Nb2NiAl2 (I4/mmm)

This crystal was derived from V2NiAl2 (I4/mmm) by replacing V by Nb.

The geometry is from r2SCAN (our DFT code, 500 eV cutoff) under symmetry constraints. Single-point runs followed with PBEsol+SOC (VASP). Values from the hybrid HSE06 (our DFT code) and PBEsol (our DFT code) follow a separate relaxation.

Computing times, on virtual CPUs of a shared AMD EPYC server
Method | k-points | One run
r2SCAN (our DFT code) | 11×11×11 | 47 s on 1 CPU
PBEsol (our DFT code) | 11×11×11 | 34 s on 1 CPU
PBEsol+SOC (VASP) | 11×11×11 | not given
r2SCAN (our DFT code, second run) | 11×11×11 | 99 s on 1 CPU
HSE06 (our DFT code) | 9×9×9 | 1.9 min on 6 CPUs
One run is the wall time to compute the 5-atom cell from scratch, at fixed geometry with those k-points, plus any analysis of its bands, orbitals and charges, which differs between methods.

A machine-learned potential finds that this structure, once disturbed, distorts and gains at least 10 meV per atom. The properties listed below are for a state with no moment on Ni. HSE06 tends to make a metal's bands too wide and its moments too large, so a GGA is often nearer to measurement. The density of states is a broadened average over interpolated bands, and can be 20% or more from the value at the Fermi level itself.

The crystal is tetragonal, I4/mmm (No. 139), with a = 3.281 Å, c = 14.578 Å. Its sites are Al 4e (0, 0, 0.4087); Nb 4e (0, 0, 0.2033); Ni 2a (0, 0, 0).

At 0 K, r2SCAN finds no imaginary vibration at the zone centre, though the machine-learned potential PET-OMat-S finds it unstable, with imaginary vibration in a supercell of 80 atoms (down to 81i cm⁻¹).

Property | r2SCAN | HSE06 | PBEsol | PBEsol+SOC
Formation energy (eV/atom) | −0.206 | −0.248 | −0.196 | n/a
Volume per atom (Å³) | 15.69 | 15.70 | 15.45 | n/a
Bulk modulus (GPa) | n/a | 144 | 147 | n/a
Density of states at E_F (states/eV per atom) | 0.76 | 0.56 | 0.84 | 0.84
Shear modulus (GPa) | n/a | 64 | 54 | n/a
Debye temperature from elasticity (K) | n/a | 424 | 389 | n/a
Highest phonon at Γ (cm⁻¹) | 369 | 368 | 367 | n/a

It has no band gap in r2SCAN. It has none in HSE06 either. The machine-learned potential PET-OMat-S disagrees on the shear modulus, giving 23 GPa.